Relaxed structures: RbBr

The amount of Sr in strained RbBr was varied, by putting it in place of one Rb atom in cells of 32, 16 and 8 atoms. In each cell the atoms and the lattice normal to the strained plane relaxed.

RbBr (Immm), under +3% of biaxial strain in the (110) plane, relaxed in PBEsol (GPAW):
{"group": "Immm", "cell": {"a": 4.638, "b": 5.112, "c": 7.229}, "sites": [["Br", "2c", 0, 0, 0.5], ["Rb", "2a", 0, 0, 0]]}

RbBr (Immm), under +3% of biaxial strain in the (110) plane, relaxed in MS2 (GPAW):
{"group": "Immm", "cell": {"a": 4.747, "b": 5.112, "c": 7.229}, "sites": [["Br", "2c", 0, 0, 0.5], ["Rb", "2a", 0, 0, 0]]}

Sr substituting for Rb in RbBr (Immm), under +3% of biaxial strain in the (110) plane, 6.25% Sr, relaxed in PBE (VASP):
{"group": "Fmmm", "cell": {"a": 14.458, "b": 19.447, "c": 20.447}, "sites": [["Br", "8d", 0.25, 0, 0.25], ["Br", "8e", 0.25, 0.25, 0], ["Br", "8f", 0.25, 0.25, 0.25], ["Br", "8g", 0.218, 0, 0], ["Br", "16m", 0, 0.1122, 0.1113], ["Br", "16m", 0, 0.125, 0.3746], ["Rb", "4b", 0, 0, 0.5], ["Rb", "8c", 0, 0.25, 0.25], ["Rb", "8h", 0, 0.2488, 0.5], ["Rb", "8i", 0, 0, 0.2499], ["Rb", "32p", 0.2495, 0.1251, 0.375], ["Sr", "4a", 0, 0, 0]]}

Sr substituting for Rb in RbBr (Immm), under +3% of biaxial strain in the (110) plane, 12.5% Sr, relaxed in PBE (VASP):
{"group": "Immm", "cell": {"a": 9.737, "b": 10.224, "c": 14.458}, "sites": [["Br", "4i", 0, 0, 0.2184], ["Br", "4j", 0, 0.5, 0.2489], ["Br", "8n", 0.2253, 0.2236, 0], ["Rb", "2b", 0, 0.5, 0.5], ["Rb", "2c", 0, 0, 0.5], ["Rb", "2d", 0, 0.5, 0], ["Rb", "8k", 0.25, 0.25, 0.25], ["Sr", "2a", 0, 0, 0]]}

Sr substituting for Rb in RbBr (Immm), under +3% of biaxial strain in the (110) plane, 25% Sr, relaxed in PBE (VASP) (doubtful):
8
Lattice="-5.1118 0.0004 -4.9015 5.1118 0.0004 -4.9015 0 -7.2296 4.9021" pbc="T T T"
Sr 0.023 -0.014 -9.652
Br -2.274 -0.014 -7.523
Br 2.321 -0.014 -7.523
Br 0.023 -4.153 -4.909
Rb 0.023 -0.011 -4.803
Rb -2.532 -3.628 -2.455
Rb 2.578 -3.628 -2.455
Br 0.023 -3.107 -0.007

Sr substituting for Rb in RbBr (Immm), under +3% of biaxial strain in the (110) plane, 25% Sr, relaxed in PBEsol (GPAW):
8
Lattice="-5.1118 0.0001 -4.6296 5.1118 0.0001 -4.6296 0 -7.2293 4.6297" pbc="T T T"
Sr 0.023 -0.015 -9.154
Br -2.311 -0.014 -7.079
Br 2.357 -0.014 -7.079
Br 0.023 -4.197 -4.639
Rb 0.023 -0.012 -4.533
Rb -2.533 -3.629 -2.325
Rb 2.579 -3.629 -2.325
Br 0.023 -3.063 -0.01

Sr substituting for Rb in RbBr (Immm), under +3% of biaxial strain in the (110) plane, 25% Sr, relaxed in MS2 (GPAW):
8
Lattice="-5.1118 0.0001 -4.7918 5.1118 0.0001 -4.7918 0 -7.2293 4.7921" pbc="T T T"
Sr 0.023 -0.014 -9.488
Br -2.229 -0.014 -7.368
Br 2.275 -0.014 -7.368
Br 0.023 -4.153 -4.779
Rb 0.023 -0.013 -4.677
Rb -2.533 -3.629 -2.39
Rb 2.579 -3.629 -2.39
Br 0.023 -3.105 0.013
